Relaxed structures: Hf5Zn2Al

In Hf5Zn2Al, a fraction x of the Al atoms was replaced by Ga. Every composition used one cell of 16 atoms with 2 of these sites, and the atoms and the lattice relaxed.

Hf5Zn2Al (Fmmm), relaxed in r2SCAN:
{"group": "Fmmm", "cell": {"a": 6.099, "b": 6.101, "c": 16.331}, "sites": [["Al", "4b", 0, 0, 0.5], ["Hf", "4a", 0, 0, 0], ["Hf", "16j", 0.25, 0.25, 0.1319], ["Zn", "8i", 0, 0, 0.2504]]}

Hf5Zn2Al (started in Fmmm), relaxed in PBEsol (doubtful: it relaxed to a cell whose proportions differ from the given one's by over 8%):
{"group": "I4/mmm", "cell": {"a": 4.271, "c": 16.244}, "sites": [["Al", "2b", 0, 0, 0.5], ["Hf", "2a", 0, 0, 0], ["Hf", "8g", 0, 0.5, 0.1314], ["Zn", "4e", 0, 0, 0.2503]]}

Hf5Zn2Al (Fmmm), relaxed in r2SCAN+rVV10:
{"group": "Fmmm", "cell": {"a": 6.078, "b": 6.081, "c": 16.256}, "sites": [["Al", "4b", 0, 0, 0.5], ["Hf", "4a", 0, 0, 0], ["Hf", "16j", 0.25, 0.25, 0.132], ["Zn", "8i", 0, 0, 0.2503]]}

Hf5Zn2Al (Fmmm), relaxed in HSE06:
{"group": "Fmmm", "cell": {"a": 6.125, "b": 6.128, "c": 16.547}, "sites": [["Al", "4b", 0, 0, 0.5], ["Hf", "4a", 0, 0, 0], ["Hf", "16j", 0.25, 0.25, 0.1315], ["Zn", "8i", 0, 0, 0.2506]]}

Hf10Zn4AlGa (Cmmm), relaxed in PBEsol (doubtful: it relaxed to a cell whose proportions differ from the given one's by over 8%):
{"group": "Cmmm", "cell": {"a": 6.016, "b": 16.293, "c": 6.016}, "sites": [["Al", "2d", 0, 0, 0.5], ["Ga", "2b", 0, 0.5, 0], ["Hf", "2a", 0, 0, 0], ["Hf", "2c", 0, 0.5, 0.5], ["Hf", "16r", 0.2497, 0.3689, 0.2498], ["Zn", "4i", 0, 0.2504, 0], ["Zn", "4j", 0, 0.2494, 0.5]]}

Hf10Zn4AlGa (Cmmm), relaxed in r2SCAN+rVV10:
{"group": "Cmmm", "cell": {"a": 6.053, "b": 16.318, "c": 6.052}, "sites": [["Al", "2d", 0, 0, 0.5], ["Ga", "2b", 0, 0.5, 0], ["Hf", "2a", 0, 0, 0], ["Hf", "2c", 0, 0.5, 0.5], ["Hf", "16r", 0.2497, 0.3682, 0.2498], ["Zn", "4i", 0, 0.2505, 0], ["Zn", "4j", 0, 0.2493, 0.5]]}

Hf10Zn4AlGa (Cmmm), relaxed in HSE06:
{"group": "Cmmm", "cell": {"a": 6.11, "b": 16.581, "c": 6.109}, "sites": [["Al", "2d", 0, 0, 0.5], ["Ga", "2b", 0, 0.5, 0], ["Hf", "2a", 0, 0, 0], ["Hf", "2c", 0, 0.5, 0.5], ["Hf", "16r", 0.2499, 0.3686, 0.2499], ["Zn", "4i", 0, 0.2507, 0], ["Zn", "4j", 0, 0.2492, 0.5]]}

Hf5Zn2Ga (I4/mmm), relaxed in r2SCAN:
{"group": "I4/mmm", "cell": {"a": 4.277, "c": 16.457}, "sites": [["Ga", "2b", 0, 0, 0.5], ["Hf", "2a", 0, 0, 0], ["Hf", "8g", 0, 0.5, 0.1316], ["Zn", "4e", 0, 0, 0.2509]]}

Hf5Zn2Ga (I4/mmm), relaxed in PBEsol (doubtful: it relaxed to a cell whose proportions differ from the given one's by over 8%):
{"group": "I4/mmm", "cell": {"a": 4.239, "c": 16.324}, "sites": [["Ga", "2b", 0, 0, 0.5], ["Hf", "2a", 0, 0, 0], ["Hf", "8g", 0, 0.5, 0.1309], ["Zn", "4e", 0, 0, 0.2507]]}

Hf5Zn2Ga (I4/mmm), relaxed in r2SCAN+rVV10:
{"group": "I4/mmm", "cell": {"a": 4.261, "c": 16.375}, "sites": [["Ga", "2b", 0, 0, 0.5], ["Hf", "2a", 0, 0, 0], ["Hf", "8g", 0, 0.5, 0.1316], ["Zn", "4e", 0, 0, 0.2508]]}

Hf5Zn2Ga (started in I4/mmm), relaxed in HSE06:
{"group": "Fmmm", "cell": {"a": 6.087, "b": 6.089, "c": 16.63}, "sites": [["Ga", "4b", 0, 0, 0.5], ["Hf", "4a", 0, 0, 0], ["Hf", "16j", 0.25, 0.25, 0.1313], ["Zn", "8i", 0, 0, 0.251]]}
